Relaxed structures: InGa3Se4

Biaxial strain was applied to InGa3Se4 in the (0001) plane. Positive strain is tensile. The atoms and the rest of the lattice relaxed, so that the only stress is the imposed one.

InGa3Se4 (P3m1), -2% biaxial strain in the (0001) plane, relaxed in PBE+D3(BJ) (GPAW):
{"group": "P3m1", "cell": {"a": 3.76, "c": 16.274}, "sites": [["Ga", "1a", 0, 0, 0.4151], ["Ga", "1b", "1/3", "2/3", 0.0763], ["Ga", "1b", "1/3", "2/3", 0.9258], ["In", "1a", 0, 0, 0.5754], ["Se", "1a", 0, 0, 0.1498], ["Se", "1a", 0, 0, 0.8525], ["Se", "1c", "2/3", "1/3", 0.3415], ["Se", "1c", "2/3", "1/3", 0.6636]]}

InGa3Se4 (P3m1), -1% biaxial strain in the (0001) plane, relaxed in PBE+D3(BJ) (GPAW):
{"group": "P3m1", "cell": {"a": 3.798, "c": 16.17}, "sites": [["Ga", "1a", 0, 0, 0.4146], ["Ga", "1b", "1/3", "2/3", 0.0769], ["Ga", "1b", "1/3", "2/3", 0.9252], ["In", "1a", 0, 0, 0.576], ["Se", "1a", 0, 0, 0.1496], ["Se", "1a", 0, 0, 0.8527], ["Se", "1c", "2/3", "1/3", 0.3415], ["Se", "1c", "2/3", "1/3", 0.6634]]}

InGa3Se4 (P3m1), +1% biaxial strain in the (0001) plane, relaxed in PBE+D3(BJ) (GPAW):
{"group": "P3m1", "cell": {"a": 3.875, "c": 15.957}, "sites": [["Ga", "1a", 0, 0, 0.4134], ["Ga", "1b", "1/3", "2/3", 0.0781], ["Ga", "1b", "1/3", "2/3", 0.9242], ["In", "1a", 0, 0, 0.5772], ["Se", "1a", 0, 0, 0.1494], ["Se", "1a", 0, 0, 0.8531], ["Se", "1c", "2/3", "1/3", 0.3416], ["Se", "1c", "2/3", "1/3", 0.6631]]}

InGa3Se4 (P3m1), +2% biaxial strain in the (0001) plane, relaxed in PBE+D3(BJ) (GPAW):
{"group": "P3m1", "cell": {"a": 3.913, "c": 15.846}, "sites": [["Ga", "1a", 0, 0, 0.4127], ["Ga", "1b", "1/3", "2/3", 0.0787], ["Ga", "1b", "1/3", "2/3", 0.9237], ["In", "1a", 0, 0, 0.5779], ["Se", "1a", 0, 0, 0.1493], ["Se", "1a", 0, 0, 0.8532], ["Se", "1c", "2/3", "1/3", 0.3416], ["Se", "1c", "2/3", "1/3", 0.6629]]}

InGa3Se4 (P3m1), +2% biaxial strain in the (0001) plane, other dimensions held, relaxed in PBE+D3(BJ) (GPAW) (doubtful):
{"group": "P3m1", "cell": {"a": 3.913, "c": 16.065}, "sites": [["Ga", "1a", 0, 0, 0.4138], ["Ga", "1b", "1/3", "2/3", 0.0777], ["Ga", "1b", "1/3", "2/3", 0.9245], ["In", "1a", 0, 0, 0.5771], ["Se", "1a", 0, 0, 0.1477], ["Se", "1a", 0, 0, 0.8547], ["Se", "1c", "2/3", "1/3", 0.3434], ["Se", "1c", "2/3", "1/3", 0.6612]]}
